Relaxed structures from a DFT study of C on Cd's site in CdS (P63mc)

They can include metastable forms and reference structures, such as a clean host or a free molecule. Learned potentials proposed many of the starting structures, and made any amorphous part.

A periodic cell (CCd23S24, charge +2), relaxed in r2SCAN+rVV10:
48
Lattice="8.2872 0 -6.7361 -4.1436 7.1769 -6.7361 4.1436 7.1769 6.7361" pbc="T T T"
Cd 1.585 8.046 -10.011
S 6.154 8.351 -7.737
S 4.048 4.691 -7.57
S 2.001 8.287 -7.573
Cd 4.107 9.564 -6.816
Cd 8.191 9.557 -6.773
Cd 1.994 5.879 -6.677
Cd 5.9 6.081 -6.721
S 8.683 2.565 -4.914
S 6.217 6.002 -4.265
S 4.121 9.533 -4.286
S 8.242 9.552 -4.251
S 6.194 13.058 -4.309
S 4.053 2.419 -4.193
S 0.08 9.634 -4.198
S 2.054 5.923 -4.143
S -2.019 5.891 -4.035
Cd 8.326 4.852 -3.552
Cd -1.941 8.337 -3.534
Cd 4.19 4.802 -3.357
Cd 2.097 8.332 -3.389
Cd 6.191 8.398 -3.362
Cd 4.119 11.887 -3.392
Cd 8.234 11.909 -3.36
Cd 0.088 4.6 -3.348
Cd 0.07 12.024 -3.335
Cd 10.2 8.373 -3.167
S 8.229 4.719 -1.017
S 1.958 8.323 -0.869
S 4.208 4.815 -0.839
S 6.136 8.391 -0.836
S -0.082 11.979 -0.813
S 4.023 12.002 -0.845
S 10.462 8.449 -0.716
S 1.756 1.577 -0.63
S 0.27 4.244 -0.614
Cd 10.224 6.058 -0.149
Cd 4.034 9.562 -0.063
Cd 4.22 2.481 0.037
Cd 6.286 6.013 0.011
Cd 8.309 9.433 -0.038
Cd 2.216 6.024 0.07
C 0.818 2.804 0.175
Cd 1.952 12.958 0.206
S 3.952 9.494 2.479
S 2.143 6.033 2.56
S 6.265 6.075 2.575
Cd 6.056 8.492 3.294

A periodic cell (CCd23S24), relaxed in r2SCAN+rVV10:
48
Lattice="8.2872 0 -6.7361 -4.1436 7.1769 -6.7361 4.1436 7.1769 6.7361" pbc="T T T"
S 2.054 8.322 -7.84
S 6.197 8.188 -7.652
S 4.056 4.711 -7.56
Cd 6.257 5.709 -6.822
Cd 1.995 5.994 -6.772
Cd 4.106 9.422 -6.805
Cd 8.193 9.518 -6.757
Cd -2.276 6.113 -6.652
S 8.482 2.477 -4.778
S 6.23 5.942 -4.282
S 0.06 9.604 -4.278
S 4.106 9.564 -4.26
S 6.185 13.096 -4.281
S 1.979 5.924 -4.192
S 8.251 9.546 -4.218
S 4.001 2.358 -4.147
S -2.063 5.971 -4.112
Cd 6.256 1.228 -3.797
Cd 8.333 4.754 -3.485
Cd -2.02 8.43 -3.463
Cd 4.134 4.784 -3.433
Cd 2.066 8.329 -3.386
Cd 6.175 8.347 -3.41
Cd 8.243 11.942 -3.37
Cd 0.053 11.976 -3.368
Cd 4.117 11.964 -3.351
Cd 1.885 1.266 -3.189
Cd -0.03 4.648 -3.234
Cd 10.246 8.375 -3.142
S 8.23 4.653 -0.943
S 4.196 4.813 -0.883
S 1.985 8.315 -0.853
S 6.086 8.386 -0.866
S -0.063 11.935 -0.828
S 3.964 12.063 -0.804
S 10.392 8.427 -0.663
S 1.781 1.606 -0.515
S 0.266 4.294 -0.529
Cd 4.231 2.411 -0.101
Cd 10.241 5.995 -0.121
Cd 6.261 5.999 -0.002
Cd 8.217 9.458 0.006
Cd 4.017 9.62 -0.014
Cd 2.161 5.958 0.065
C 0.886 2.878 0.38
S 3.997 9.523 2.53
S 2.116 6.025 2.587
S 6.231 6.08 2.562

A periodic cell (CCd23S24, charge +1, atomic moments summing to 0.5 μB), relaxed in r2SCAN+rVV10:
48
Lattice="8.2872 0 -6.7361 -4.1436 7.1769 -6.7361 4.1436 7.1769 6.7361" pbc="T T T"
Cd 1.692 8.127 -10.105
S 6.186 8.292 -7.718
S 4.06 4.708 -7.569
S 2.031 8.31 -7.623
Cd 4.145 9.534 -6.804
Cd 8.211 9.555 -6.792
Cd 1.997 5.913 -6.689
Cd 6.048 5.955 -6.743
Cd -2.219 5.966 -6.564
S 8.474 2.444 -4.889
S 6.269 5.973 -4.258
S 4.125 9.538 -4.266
S 8.25 9.57 -4.259
S 6.204 13.062 -4.309
S 4.019 2.416 -4.18
S 0.074 9.629 -4.213
S 2.035 5.915 -4.142
S -2.006 5.955 -4.051
Cd 8.372 4.711 -3.574
Cd -2.041 8.442 -3.544
Cd 4.201 4.816 -3.375
Cd 2.083 8.331 -3.382
Cd 6.21 8.377 -3.382
Cd 4.126 11.907 -3.37
Cd 8.276 11.938 -3.371
Cd 1.893 1.31 -3.294
Cd 0.049 4.612 -3.258
Cd 10.208 8.35 -3.202
S 8.236 4.697 -1.012
S 1.986 8.316 -0.856
S 4.227 4.821 -0.848
S 6.126 8.403 -0.849
S -0.054 11.982 -0.823
S 3.997 12.041 -0.821
S 10.425 8.433 -0.742
S 1.778 1.574 -0.585
S 0.235 4.267 -0.576
Cd 10.237 6.039 -0.159
Cd 4.191 2.458 -0.002
Cd 2.155 5.959 0.026
Cd 6.293 6.021 0.006
Cd 8.292 9.447 -0.028
Cd 4.036 9.592 -0.038
C 0.733 2.766 0.207
S 2.138 6.013 2.542
S 3.973 9.513 2.502
S 6.276 6.097 2.576
Cd 4.222 4.845 3.378

A periodic cell (CCd23S24, charge +1, atomic moments summing to 0.5 μB), relaxed in r2SCAN+rVV10:
48
Lattice="8.2872 0 -6.7361 -4.1436 7.1769 -6.7361 4.1436 7.1769 6.7361" pbc="T T T"
S 6.189 8.239 -7.679
S 2.034 8.334 -7.728
S 4.075 4.71 -7.563
Cd 4.128 9.477 -6.784
Cd 8.197 9.534 -6.769
Cd 6.152 5.844 -6.748
Cd 2.016 5.963 -6.748
Cd -2.237 5.985 -6.579
S 8.471 2.459 -4.817
S 0.07 9.62 -4.251
S 6.226 13.088 -4.297
S 4.043 2.425 -4.182
S 2.041 5.955 -4.182
S 6.258 5.983 -4.247
S 4.124 9.58 -4.248
S 8.26 9.554 -4.238
S -2.023 5.958 -4.061
Cd 6.053 1.092 -3.554
Cd 8.348 4.755 -3.507
Cd -2.008 8.43 -3.492
Cd 4.179 4.83 -3.388
Cd 2.086 8.361 -3.372
Cd 6.193 8.39 -3.381
Cd 8.272 11.923 -3.362
Cd 0.073 12.001 -3.36
Cd 4.145 11.966 -3.356
Cd 1.933 1.305 -3.322
Cd 0.056 4.646 -3.349
Cd 10.228 8.35 -3.174
S 8.225 4.667 -0.964
S 4.193 4.812 -0.858
S 1.974 8.301 -0.847
S 6.096 8.388 -0.846
S -0.057 11.955 -0.826
S 3.998 12.05 -0.805
S 10.392 8.411 -0.709
S 1.729 1.571 -0.557
S 0.205 4.248 -0.565
Cd 4.185 2.432 -0.052
Cd 10.235 6.004 -0.142
Cd 2.134 5.943 0.048
Cd 6.265 6.002 0.004
Cd 8.249 9.449 -0.034
Cd 4.015 9.596 -0.032
C 0.667 2.744 0.243
S 3.991 9.51 2.518
S 2.13 6.008 2.562
S 6.261 6.091 2.576

A periodic cell (CCd23S24, charge +1, atomic moments summing to 0.5 μB), relaxed in r2SCAN+rVV10:
48
Lattice="8.2872 0 -6.7361 -4.1436 7.1769 -6.7361 4.1436 7.1769 6.7361" pbc="T T T"
Cd 4.159 4.828 -10.133
Cd 2.196 8.479 -10.002
Cd 6.091 8.457 -10.007
S 6.743 1.516 -7.578
S 4.102 4.803 -7.582
S 6.213 8.253 -7.469
S 1.951 8.43 -7.465
Cd 4.258 2.474 -6.659
Cd 6.194 5.831 -6.655
Cd -2.201 6.021 -6.667
Cd 2.013 5.998 -6.713
Cd 8.289 9.518 -6.723
Cd 4.135 9.57 -6.688
Cd 6.344 13.229 -6.652
S 8.291 2.418 -4.281
S 2.065 5.964 -4.169
S 6.28 5.958 -4.153
S -2.042 6.055 -4.155
S 8.33 9.6 -4.179
S 4.176 2.363 -4.144
S -0.055 9.557 -4.146
S 4.15 9.587 -4.135
S 6.231 13.255 -4.149
Cd 2.023 1.264 -3.393
Cd -0.011 4.725 -3.439
Cd 4.166 4.786 -3.397
Cd 2.053 8.372 -3.378
Cd 6.258 8.376 -3.388
Cd 4.153 12.017 -3.389
Cd 8.299 4.663 -3.254
S -0.013 11.931 -0.85
S 1.52 1.519 -0.813
S -0.02 4.172 -0.847
S 4.167 4.819 -0.843
S 2.028 8.23 -0.827
S 6.355 8.423 -0.836
S 4.038 12.059 -0.834
C -0.016 2.401 -0.701
S 8.38 4.861 -0.718
Cd 4.14 9.564 -0.197
Cd 6.247 6.035 0.027
Cd 4.026 2.497 0.089
Cd 2.055 5.83 0.067
S 4.157 9.579 2.347
S 2.014 5.988 2.584
S 6.197 6.032 2.572
Cd 4.127 4.801 3.332
Cd 2.146 8.411 3.294

A periodic cell (CCd23S24), relaxed in r2SCAN+rVV10:
48
Lattice="8.2872 0 -6.7361 -4.1436 7.1769 -6.7361 4.1436 7.1769 6.7361" pbc="T T T"
S 6.243 8.361 -7.835
S 2.195 8.366 -7.7
S 4.094 4.81 -7.62
S 6.472 1.695 -7.237
Cd 6.21 5.993 -6.878
Cd 0.034 9.442 -6.881
Cd -1.969 5.955 -6.751
Cd 2.021 5.991 -6.754
Cd 4.253 9.587 -6.811
Cd 4.044 2.476 -6.677
C 7.551 2.831 -6.442
S 8.119 2.508 -4.81
S 6.17 6.005 -4.313
S 4.166 9.527 -4.266
S 0.076 9.57 -4.308
S 6.233 13.167 -4.3
S 4.092 2.404 -4.162
S -2.004 5.884 -4.169
S 1.986 5.924 -4.184
S 8.391 9.502 -4.185
Cd -2.079 8.39 -3.743
Cd 6.222 1.225 -3.51
Cd 8.213 4.787 -3.475
Cd 4.127 4.819 -3.39
Cd 2.083 8.331 -3.375
Cd 6.258 8.373 -3.403
Cd 0.056 11.917 -3.366
Cd 4.185 11.923 -3.407
Cd 8.276 11.933 -3.429
Cd 0.002 4.579 -3.302
Cd 2.139 1.085 -3.169
S 4.165 4.726 -0.851
S 8.416 4.841 -0.929
S 6.264 8.304 -0.867
S 4.182 11.818 -0.864
S 2.027 8.151 -0.827
S 0.084 11.9 -0.824
S 2.02 1.164 -0.697
S -0.155 4.26 -0.564
Cd 10.527 6.111 -0.109
Cd 6.269 5.897 -0.03
Cd 4.115 9.411 -0.032
Cd -0.004 9.478 -0.027
Cd 2.087 5.762 0.125
S 6.257 5.945 2.506
S 4.249 9.432 2.515
S 2.084 5.99 2.649
Cd 2.206 8.408 3.542

A periodic cell (CCd23S24, atomic moments summing to 1 μB), relaxed in r2SCAN+rVV10:
48
Lattice="8.2872 0 -6.7361 -4.1436 7.1769 -6.7361 4.1436 7.1769 6.7361" pbc="T T T"
S 2.164 8.358 -7.673
S 6.235 8.353 -7.737
S 4.097 4.777 -7.611
S 6.565 1.594 -7.329
Cd 0.003 9.447 -6.869
Cd -1.978 5.987 -6.776
Cd 6.158 5.992 -6.805
Cd 4.208 9.585 -6.791
Cd 4.138 2.411 -6.723
Cd 2.031 5.98 -6.742
C 7.663 2.755 -6.526
S 8.16 2.481 -4.826
S 6.181 5.986 -4.262
S 0.04 9.573 -4.294
S 6.225 13.19 -4.261
S 4.127 2.395 -4.196
S -2.016 5.892 -4.195
S 1.992 5.939 -4.178
S 4.163 9.535 -4.249
S 8.351 9.532 -4.19
Cd -2.039 8.347 -3.588
Cd 6.263 1.255 -3.482
Cd 8.241 4.746 -3.479
Cd 4.112 4.8 -3.383
Cd 2.073 8.349 -3.383
Cd 6.244 8.367 -3.39
Cd 0.036 11.932 -3.374
Cd 4.176 11.93 -3.4
Cd 8.277 11.957 -3.418
Cd -0.004 4.615 -3.295
Cd 2.155 1.098 -3.218
S 8.383 4.816 -0.928
S 6.279 8.308 -0.858
S 4.176 11.846 -0.861
S 4.146 4.73 -0.845
S 2.039 8.202 -0.835
S 0.067 11.921 -0.833
S 2.002 1.185 -0.749
S -0.17 4.292 -0.591
Cd 6.253 5.903 -0.034
Cd 10.477 6.023 -0.048
Cd 4.139 9.437 -0.043
Cd 0.007 9.505 -0.018
Cd 2.064 5.809 0.087
S 6.248 5.942 2.5
S 4.252 9.464 2.506
S 2.074 5.994 2.62
Cd 2.172 8.429 3.436

A periodic cell (CCd47S48, charge +2), relaxed in r2SCAN+rVV10:
96
Lattice="0 0 13.4722 12.4308 7.1769 0 0 14.3539 0" pbc="T T T"
Cd 4.288 2.51 0.032
Cd 2.258 6.044 0.045
Cd 6.178 13.098 0.013
Cd 12.381 16.761 0.003
Cd 1.942 13.038 0.095
Cd 10.099 13.191 0.079
C 0.808 2.827 0.176
S 0.389 2.583 1.822
S 10.377 20.259 2.447
S 4.243 2.451 2.533
S 2.174 6.029 2.54
S 6.265 6.014 2.518
S 4.105 9.613 2.485
S 8.241 9.622 2.461
S 6.228 13.143 2.542
S 10.359 13.143 2.548
S 8.311 16.695 2.48
S 12.424 16.752 2.534
S 2.062 13.152 2.572
Cd 0.069 4.871 3.229
Cd 6.159 8.421 3.319
Cd 2.216 15.544 3.262
Cd 8.295 19.072 3.319
Cd 4.234 4.831 3.428
Cd 9.885 8.089 3.442
Cd 2.071 8.43 3.399
Cd 4.17 11.962 3.414
Cd 8.283 11.958 3.434
Cd 6.273 15.522 3.39
Cd 10.37 15.557 3.401
Cd 12.414 19.12 3.427
S 2.044 1.22 5.785
S 0.002 4.74 5.76
S 4.142 4.785 5.94
S 2.061 8.356 5.921
S 6.201 8.395 5.853
S 10.335 8.351 5.86
S 4.112 11.97 5.937
S 8.306 11.965 5.948
S 6.188 15.542 5.911
S 10.352 15.517 5.928
S 8.277 19.117 5.853
S 12.427 19.154 5.941
Cd 4.112 2.38 6.722
Cd 2.034 5.952 6.71
Cd 6.235 6.011 6.686
Cd 4.14 9.561 6.738
Cd 8.268 9.559 6.737
Cd 12.414 9.558 6.663
Cd 6.208 13.148 6.733
Cd 8.27 16.736 6.722
Cd 12.421 16.747 6.723
Cd 10.32 20.308 6.746
Cd 10.412 13.12 6.76
Cd 2.057 13.21 6.753
S 6.235 6.006 9.221
S 12.284 9.485 9.191
S 4.099 2.383 9.284
S 2.034 5.945 9.273
S 10.317 5.972 9.263
S 8.255 9.549 9.256
S 4.098 9.577 9.273
S 6.21 13.137 9.266
S 10.449 13.087 9.329
S 2.052 13.254 9.319
S 8.262 16.707 9.259
S 12.41 16.761 9.258
Cd 1.964 1.316 10.041
Cd 4.177 4.811 10.002
Cd 8.295 11.945 10.039
Cd 10.353 15.523 10.033
Cd 12.41 19.159 10.049
Cd 0.068 4.618 10.077
Cd 2.032 8.361 10.056
Cd 6.174 8.384 10.09
Cd 4.114 11.975 10.063
Cd 6.188 15.523 10.07
Cd 8.261 19.105 10.072
Cd 10.229 8.309 10.242
S 4.198 4.813 12.556
S 2.002 8.352 12.607
S 6.159 8.407 12.628
S 8.231 11.899 12.588
S 4.043 12.045 12.617
S 6.171 15.494 12.617
S 10.375 15.475 12.593
S 8.264 19.097 12.612
S 12.361 19.142 12.595
S 10.499 8.456 12.697
S 1.777 1.627 12.843
S 0.269 4.27 12.857
Cd 10.283 6.081 13.348
Cd 8.344 9.46 13.369
Cd 4.076 9.613 13.413
Cd 8.28 16.702 13.409
Cd 6.255 6.023 13.454

A periodic cell (CCd47S48), relaxed in r2SCAN+rVV10:
96
Lattice="0 0 13.4722 12.4308 7.1769 0 0 14.3539 0" pbc="T T T"
Cd 6.236 5.944 0.004
Cd 10.589 6.142 0.034
Cd 0.06 9.565 0.008
Cd 8.242 9.634 0.036
Cd 10.205 13.193 0.068
C 11.482 10.1 0.401
S 12.198 9.691 1.972
S 4.159 2.434 2.436
S 2.035 13.12 2.43
S 2.014 5.933 2.499
S 6.191 5.989 2.545
S 4.101 9.545 2.515
S 6.176 13.18 2.512
S 8.286 16.792 2.531
S 12.403 16.758 2.55
S 10.371 6.049 2.553
S 8.197 9.623 2.567
S 10.253 13.208 2.59
Cd 1.984 1.245 2.896
Cd 2.032 8.335 3.341
Cd 10.294 8.462 3.313
Cd 4.099 11.962 3.315
Cd 12.329 11.973 3.282
Cd 6.194 15.583 3.33
Cd 4.107 4.787 3.366
Cd 8.287 4.83 3.367
Cd 6.163 8.373 3.41
Cd 10.331 15.597 3.436
Cd 12.424 19.156 3.39
Cd 8.205 11.994 3.464
S 2.034 1.215 5.569
S 10.395 8.404 5.847
S 12.42 11.918 5.822
S 4.132 4.785 5.905
S 2.072 8.322 5.893
S 6.244 8.37 5.949
S 4.142 11.942 5.866
S 6.234 15.562 5.875
S 12.423 19.14 5.927
S 8.33 19.154 5.914
S 8.302 11.947 5.995
S 10.369 15.521 5.969
Cd 2.084 13.244 6.61
Cd 4.074 16.692 6.598
Cd 0.076 2.358 6.693
Cd 6.226 5.954 6.735
Cd 4.13 9.549 6.727
Cd 0.031 9.558 6.745
Cd 6.191 13.17 6.714
Cd 2.031 5.932 6.771
Cd 10.377 6.035 6.777
Cd 8.333 9.54 6.818
Cd 10.408 13.118 6.812
Cd 8.295 16.761 6.763
S 0.175 2.321 9.222
S 2.137 13.158 9.169
S 4.187 16.695 9.162
S 2.039 5.898 9.324
S 6.272 5.939 9.275
S 10.417 6.068 9.338
S 0.064 9.546 9.286
S 4.18 9.5 9.272
S 6.255 13.143 9.252
S 8.371 16.757 9.299
S 8.42 9.507 9.372
S 10.501 13.071 9.372
Cd 4.178 4.723 10.032
Cd 4.171 11.919 10.045
Cd 0.069 11.968 10.033
Cd 2.111 8.306 10.14
Cd 6.278 8.335 10.098
Cd 8.332 11.951 10.068
Cd 10.426 15.503 10.111
Cd 6.265 15.554 10.06
Cd 2.224 15.473 10.23
Cd 8.367 19.153 10.154
Cd 0.078 4.578 10.32
Cd 10.584 8.449 10.256
S 4.186 4.743 12.58
S 6.249 8.343 12.641
S 0.056 11.943 12.586
S 4.145 11.866 12.592
S 8.219 11.983 12.607
S 6.316 15.581 12.604
S 1.977 1.266 12.697
S 8.442 4.934 12.69
S 2.024 8.159 12.679
S 10.404 15.54 12.653
S 10.636 8.806 12.946
S 12.115 11.511 12.98
Cd 2.134 13.219 13.33
Cd 4.146 16.665 13.339
Cd 2.002 5.676 13.436
Cd 4.101 9.456 13.438
Cd 6.15 13.183 13.433
Cd 8.367 16.846 13.459

A periodic cell (CCd47S48, charge +1, atomic moments summing to 0.5 μB), relaxed in r2SCAN+rVV10:
96
Lattice="0 0 13.4722 12.4308 7.1769 0 0 14.3539 0" pbc="T T T"
Cd 4.203 2.485 0.036
Cd 2.171 5.997 0.034
Cd 6.185 13.115 0.012
Cd 12.378 16.756 0.016
Cd 10.316 12.961 0.07
Cd 1.872 13.24 0.059
C 0.704 2.807 0.254
S 0.177 2.5 1.911
S 8.258 9.636 2.448
S 6.264 6.009 2.518
S 4.122 9.617 2.521
S 8.317 16.704 2.521
S 10.395 20.278 2.453
S 4.216 2.453 2.556
S 2.156 6.016 2.554
S 0.005 9.586 2.553
S 10.404 13.12 2.568
S 2.053 13.226 2.56
S 6.228 13.157 2.552
Cd 10.191 8.28 3.19
Cd 2.111 1.291 3.27
Cd 0.096 4.778 3.269
Cd 6.205 8.414 3.321
Cd 8.311 19.103 3.327
Cd 4.223 4.834 3.436
Cd 2.079 8.409 3.408
Cd 0.016 11.97 3.418
Cd 4.134 11.999 3.387
Cd 8.297 11.977 3.419
Cd 6.249 15.54 3.409
Cd 10.388 15.533 3.396
S 10.376 8.387 5.723
S 2.034 1.231 5.811
S 0.007 4.743 5.809
S 2.051 8.351 5.944
S 6.191 8.387 5.867
S 0.005 11.973 5.947
S 4.095 11.981 5.932
S 8.298 11.969 5.948
S 6.185 15.55 5.945
S 10.35 15.508 5.936
S 8.28 19.112 5.871
S 4.133 4.785 5.964
Cd 6.237 5.999 6.71
Cd 10.33 6.013 6.668
Cd 8.3 9.537 6.676
Cd 4.127 9.577 6.748
Cd 12.402 9.561 6.704
Cd 6.194 13.143 6.748
Cd 12.406 16.743 6.75
Cd 4.097 2.379 6.762
Cd 2.032 5.953 6.765
Cd 10.407 13.114 6.779
Cd 2.049 13.228 6.782
Cd 8.281 16.731 6.758
S 10.305 5.966 9.209
S 8.249 9.533 9.215
S 12.269 9.483 9.225
S 4.056 2.361 9.327
S 1.995 5.926 9.329
S 6.221 5.985 9.25
S 4.08 9.582 9.291
S 6.189 13.125 9.289
S 10.433 13.082 9.349
S 2.033 13.265 9.347
S 8.266 16.688 9.297
S 12.388 16.748 9.289
Cd 4.153 4.795 10.04
Cd 8.283 11.922 10.049
Cd 2.019 8.356 10.097
Cd 6.167 8.383 10.093
Cd 4.088 11.976 10.124
Cd 6.168 15.517 10.099
Cd 10.347 15.503 10.127
Cd 8.269 19.097 10.096
Cd 12.387 19.161 10.051
Cd 1.916 1.311 10.168
Cd 0.017 4.6 10.184
Cd 10.209 8.283 10.23
S 4.182 4.816 12.586
S 2.008 8.352 12.64
S 6.128 8.412 12.632
S 8.247 11.921 12.598
S 6.159 15.518 12.643
S 8.268 19.052 12.634
S 12.367 19.137 12.598
S 10.458 8.434 12.686
S 3.996 12.097 12.668
S 10.402 15.367 12.672
S 1.755 1.635 12.908
S 0.209 4.303 12.913
Cd 6.251 6.009 13.445
Cd 10.287 6.056 13.357
Cd 8.313 9.481 13.35
Cd 4.054 9.653 13.447
Cd 8.311 16.635 13.448

A periodic cell (CCd23S24, charge +2), relaxed in r2SCAN+rVV10:
48
Lattice="8.2872 0 -6.7361 -4.1436 7.1769 -6.7361 4.1436 7.1769 6.7361" pbc="T T T"
Cd 4.124 4.846 -10.123
Cd 2.204 8.483 -10.028
Cd 6.072 8.492 -10.031
S 4.062 4.827 -7.581
S 6.74 1.554 -7.535
S 6.202 8.297 -7.498
S 1.972 8.418 -7.496
Cd 6.095 5.921 -6.652
Cd 1.997 6.022 -6.672
Cd 8.265 9.515 -6.686
Cd 4.124 9.574 -6.687
Cd 4.143 2.531 -6.626
Cd 6.298 13.108 -6.644
S 8.278 2.43 -4.331
S 6.273 5.982 -4.168
S -0.066 9.563 -4.158
S 6.209 13.268 -4.165
S 4.172 2.387 -4.121
S 2.058 5.982 -4.132
S -2.063 6.066 -4.123
S 4.135 9.6 -4.139
S 8.306 9.614 -4.144
Cd -0.019 4.755 -3.48
Cd 4.172 4.816 -3.393
Cd 2.041 8.399 -3.369
Cd 6.226 8.387 -3.374
Cd 4.154 12.018 -3.379
Cd 8.272 4.665 -3.289
S 1.46 1.553 -0.805
S -0.038 4.166 -0.792
S 4.176 4.848 -0.846
S 8.336 4.843 -0.753
S 2.013 8.273 -0.82
S 6.325 8.415 -0.824
S -0.019 11.915 -0.845
S 4.06 12.054 -0.828
C -0.039 2.42 -0.747
Cd 4.131 9.571 -0.212
Cd 4.151 2.551 0.099
Cd 2.148 5.927 0.112
Cd 6.253 6.038 0.055
Cd 1.96 13.061 0.122
S 4.132 9.604 2.356
S 2.016 5.992 2.615
S 6.192 6.035 2.6
Cd 2.12 8.42 3.236
Cd 6.16 8.453 3.244
Cd 4.13 4.793 3.345

A periodic cell (CCd23S24), relaxed in r2SCAN+rVV10:
48
Lattice="8.2872 0 -6.7361 -4.1436 7.1769 -6.7361 4.1436 7.1769 6.7361" pbc="T T T"
Cd 4.214 4.773 -10.105
Cd 2.202 8.437 -9.966
Cd 6.144 8.388 -9.97
S 6.798 1.474 -7.601
S 4.192 4.765 -7.555
S 6.25 8.173 -7.432
S 1.949 8.413 -7.427
Cd 4.362 2.399 -6.671
Cd 6.384 5.7 -6.66
Cd -2.182 6.036 -6.698
Cd 2.079 5.956 -6.748
Cd 4.171 9.523 -6.696
Cd 6.4 13.297 -6.633
S 8.329 2.369 -4.178
S 2.122 5.923 -4.201
S -2.006 6.007 -4.181
S 8.367 9.562 -4.202
S 4.207 2.317 -4.149
S 6.32 5.893 -4.138
S -0.018 9.518 -4.123
S 4.195 9.533 -4.133
S 6.278 13.203 -4.114
Cd 0.038 4.651 -3.53
Cd 4.201 4.729 -3.376
Cd 2.092 8.32 -3.379
Cd 6.31 8.317 -3.399
Cd 4.188 11.962 -3.381
Cd 2.087 1.192 -3.289
Cd 8.352 4.634 -3.199
S 0.021 4.086 -0.98
S 1.556 1.483 -0.764
S 4.169 4.798 -0.821
S 2.059 8.171 -0.83
S 6.409 8.391 -0.846
S 0.004 11.908 -0.844
S 4.07 12.013 -0.82
C 0.018 2.365 -0.66
S 8.44 4.84 -0.664
Cd 4.176 9.498 -0.18
Cd 1.96 5.729 0.038
Cd 6.271 5.999 0.021
Cd 0.035 9.484 -0.01
Cd 3.967 2.462 0.1
S 4.216 9.469 2.353
S 2.038 5.939 2.561
S 6.238 5.973 2.565
Cd 4.15 4.775 3.331
Cd 2.17 8.354 3.335

A periodic cell (CCd47S48, charge +1, atomic moments summing to 0.5 μB), relaxed in r2SCAN+rVV10:
96
Lattice="0 0 13.4722 12.4308 7.1769 0 0 14.3539 0" pbc="T T T"
Cd 4.198 2.452 0.019
Cd 2.163 5.965 0.022
Cd 10.303 12.949 0.058
Cd 1.876 13.192 0.057
C 0.688 2.769 0.243
S 0.189 2.479 1.915
S 8.259 9.613 2.444
S 10.402 20.258 2.439
S 2.166 5.998 2.544
S 6.265 5.99 2.501
S 0.016 9.562 2.539
S 4.134 9.596 2.509
S 6.233 13.14 2.537
S 8.324 16.693 2.509
S 4.223 16.782 2.54
S 10.402 13.099 2.558
S 2.064 13.191 2.558
Cd 10.241 8.285 3.129
Cd 2.129 1.255 3.265
Cd 0.101 4.769 3.259
Cd 6.209 8.388 3.322
Cd 8.316 19.098 3.314
Cd 4.227 4.807 3.419
Cd 2.092 8.391 3.396
Cd 0.018 11.942 3.411
Cd 4.149 11.973 3.378
Cd 8.296 11.955 3.41
Cd 6.259 15.523 3.391
Cd 10.393 15.518 3.376
S 10.39 8.371 5.68
S 2.04 1.206 5.803
S 0.01 4.724 5.8
S 4.137 4.757 5.949
S 2.063 8.333 5.932
S 6.198 8.363 5.862
S 0.009 11.95 5.936
S 8.302 11.943 5.935
S 4.104 11.96 5.916
S 6.192 15.527 5.927
S 10.357 15.489 5.915
S 8.29 19.101 5.856
Cd 6.236 5.97 6.697
Cd 10.339 6.01 6.654
Cd 8.319 9.505 6.65
Cd 12.404 9.536 6.698
Cd 4.136 9.558 6.74
Cd 6.203 13.12 6.734
Cd 8.289 16.715 6.725
Cd 12.414 16.718 6.738
Cd 2.038 5.933 6.751
Cd 10.408 13.094 6.762
Cd 2.058 13.2 6.763
Cd 4.104 16.705 6.754
S 6.22 5.971 9.237
S 10.313 5.963 9.195
S 8.256 9.521 9.194
S 12.276 9.465 9.22
S 4.064 2.348 9.316
S 2.005 5.914 9.316
S 4.088 9.57 9.281
S 6.197 13.118 9.272
S 10.433 13.069 9.327
S 2.047 13.246 9.33
S 8.273 16.68 9.271
S 12.396 16.73 9.276
Cd 4.157 4.78 10.04
Cd 8.287 11.908 10.032
Cd 12.395 19.148 10.032
Cd 2.029 8.341 10.09
Cd 6.179 8.37 10.073
Cd 4.105 11.966 10.114
Cd 6.182 15.514 10.085
Cd 10.349 15.492 10.107
Cd 8.277 19.089 10.068
Cd 1.927 1.291 10.162
Cd 0.019 4.591 10.156
Cd 10.21 8.278 10.232
S 4.183 4.789 12.584
S 2.015 8.327 12.636
S 6.13 8.382 12.611
S 8.242 11.893 12.582
S 6.166 15.495 12.63
S 8.269 19.031 12.607
S 12.364 19.107 12.581
S 10.443 8.407 12.688
S 4.003 12.063 12.661
S 10.393 15.352 12.654
S 1.748 1.599 12.905
S 0.203 4.27 12.906
Cd 10.283 6.023 13.347
Cd 6.254 5.983 13.429
Cd 8.298 9.459 13.352
Cd 4.063 9.62 13.438
Cd 8.309 16.625 13.435
Cd 6.186 13.096 13.47
Cd 12.377 16.725 13.471
